Relaxed structures: Zr2Zn

The outermost plane of Zn on both faces of a (100) film of Zr2Zn was replaced by Cu, Cd or Au. The film has 15 atoms in its cell. They relaxed, at the in-plane lattice that an earlier step gave it.

A (100) film of Zr2Zn, about 8 Å thick, relaxed in PBE (VASP):
15
Lattice="11.4017 0 0 0 3.2877 0 0 0 19.5753" pbc="T T F"
Zn 5.701 1.644 6.331
Zr 1.808 1.644 6.661
Zr 9.594 1.644 6.661
Zr 3.976 0 8.003
Zr 7.426 0 8.003
Zn 0 0 8.257
Zr 1.896 1.644 9.788
Zn 5.701 1.644 9.788
Zr 9.506 1.644 9.788
Zn 0 0 11.318
Zr 3.976 0 11.572
Zr 7.426 0 11.572
Zr 1.808 1.644 12.914
Zr 9.594 1.644 12.914
Zn 5.701 1.644 13.244

A (100) film of Zr2Zn, about 8 Å thick, with Cu for the outermost Zn, relaxed in PBE (VASP):
15
Lattice="11.4017 0 0 0 3.2877 0 0 0 19.9171" pbc="T T F"
Zr 1.725 1.644 6.794
Cu 5.701 1.644 6.829
Zr 9.676 1.644 6.794
Zr 3.904 0 8.202
Zr 7.498 0 8.202
Zn 0 0 8.449
Zr 1.852 1.644 9.959
Zn 5.701 1.644 9.959
Zr 9.55 1.644 9.959
Zn 0 0 11.469
Zr 3.904 0 11.715
Zr 7.498 0 11.715
Zr 1.725 1.644 13.123
Cu 5.701 1.644 13.088
Zr 9.676 1.644 13.123

A (100) film of Zr2Zn, about 8 Å thick, with Cd for the outermost Zn, relaxed in PBE (VASP):
15
Lattice="11.4017 0 0 0 3.2877 0 0 0 19.9171" pbc="T T F"
Cd 5.701 1.644 6.318
Zr 1.848 1.644 6.791
Zr 9.553 1.644 6.791
Zn 0 0 8.281
Zr 3.904 0 8.267
Zr 7.498 0 8.267
Zr 1.778 1.644 9.959
Zn 5.701 1.644 9.959
Zr 9.624 1.644 9.959
Zn 0 0 11.636
Zr 3.904 0 11.65
Zr 7.498 0 11.65
Zr 1.848 1.644 13.126
Zr 9.553 1.644 13.126
Cd 5.701 1.644 13.599

A (100) film of Zr2Zn, about 8 Å thick, with Au for the outermost Zn, relaxed in PBE (VASP):
15
Lattice="11.4017 0 0 0 3.2877 0 0 0 19.9171" pbc="T T F"
Zr 1.723 1.644 6.768
Au 5.701 1.644 6.759
Zr 9.679 1.644 6.768
Zr 3.845 0 8.221
Zr 7.557 0 8.221
Zn 0 0 8.391
Zr 1.792 1.644 9.959
Zn 5.701 1.644 9.959
Zr 9.61 1.644 9.959
Zn 0 0 11.526
Zr 3.845 0 11.696
Zr 7.557 0 11.696
Zr 1.723 1.644 13.149
Zr 9.679 1.644 13.149
Au 5.701 1.644 13.158
